Relaxed structures: NbW2MoSe8

Biaxial strain was applied to NbW2MoSe8 in the (0001) plane. Positive strain is tensile. The atoms and the rest of the lattice relaxed, so that the only stress is the imposed one.

NbW2MoSe8 (P3m1), -1.2% biaxial strain in the (0001) plane, relaxed in PBE+D3(BJ) (VASP):
{"group": "P3m1", "cell": {"a": 3.275, "c": 25.499}, "sites": [["Mo", "1b", "1/3", "2/3", 0.3752], ["Nb", "1a", 0, 0, 0.6245], ["Se", "1a", 0, 0, 0.3095], ["Se", "1a", 0, 0, 0.441], ["Se", "1a", 0, 0, 0.8087], ["Se", "1a", 0, 0, 0.9411], ["Se", "1b", "1/3", "2/3", 0.0592], ["Se", "1b", "1/3", "2/3", 0.1916], ["Se", "1b", "1/3", "2/3", 0.5564], ["Se", "1b", "1/3", "2/3", 0.6926], ["W", "1a", 0, 0, 0.1254], ["W", "1b", "1/3", "2/3", 0.8749]]}

NbW2MoSe8 (P3m1), -2.4% biaxial strain in the (0001) plane, relaxed in PBE+D3(BJ) (VASP):
{"group": "P3m1", "cell": {"a": 3.235, "c": 25.641}, "sites": [["Mo", "1b", "1/3", "2/3", 0.3753], ["Nb", "1a", 0, 0, 0.6245], ["Se", "1a", 0, 0, 0.3093], ["Se", "1a", 0, 0, 0.4412], ["Se", "1a", 0, 0, 0.8084], ["Se", "1a", 0, 0, 0.9413], ["Se", "1b", "1/3", "2/3", 0.0589], ["Se", "1b", "1/3", "2/3", 0.1918], ["Se", "1b", "1/3", "2/3", 0.5562], ["Se", "1b", "1/3", "2/3", 0.693], ["W", "1a", 0, 0, 0.1253], ["W", "1b", "1/3", "2/3", 0.8748]]}

NbW2MoSe8 (P3m1), -3.6% biaxial strain in the (0001) plane, relaxed in PBE+D3(BJ) (VASP):
{"group": "P3m1", "cell": {"a": 3.195, "c": 25.787}, "sites": [["Mo", "1b", "1/3", "2/3", 0.3753], ["Nb", "1a", 0, 0, 0.6246], ["Se", "1a", 0, 0, 0.3091], ["Se", "1a", 0, 0, 0.4414], ["Se", "1a", 0, 0, 0.8081], ["Se", "1a", 0, 0, 0.9415], ["Se", "1b", "1/3", "2/3", 0.0586], ["Se", "1b", "1/3", "2/3", 0.192], ["Se", "1b", "1/3", "2/3", 0.5559], ["Se", "1b", "1/3", "2/3", 0.6934], ["W", "1a", 0, 0, 0.1253], ["W", "1b", "1/3", "2/3", 0.8748]]}

NbW2MoSe8 (P3m1), -3.6% biaxial strain in the (0001) plane, other dimensions held, relaxed in PBE+D3(BJ) (VASP):
{"group": "P3m1", "cell": {"a": 3.195, "c": 25.38}, "sites": [["Mo", "1b", "1/3", "2/3", 0.3752], ["Nb", "1a", 0, 0, 0.6245], ["Se", "1a", 0, 0, 0.3081], ["Se", "1a", 0, 0, 0.4422], ["Se", "1a", 0, 0, 0.8073], ["Se", "1a", 0, 0, 0.9426], ["Se", "1b", "1/3", "2/3", 0.0578], ["Se", "1b", "1/3", "2/3", 0.193], ["Se", "1b", "1/3", "2/3", 0.5549], ["Se", "1b", "1/3", "2/3", 0.6942], ["W", "1a", 0, 0, 0.1254], ["W", "1b", "1/3", "2/3", 0.8749]]}
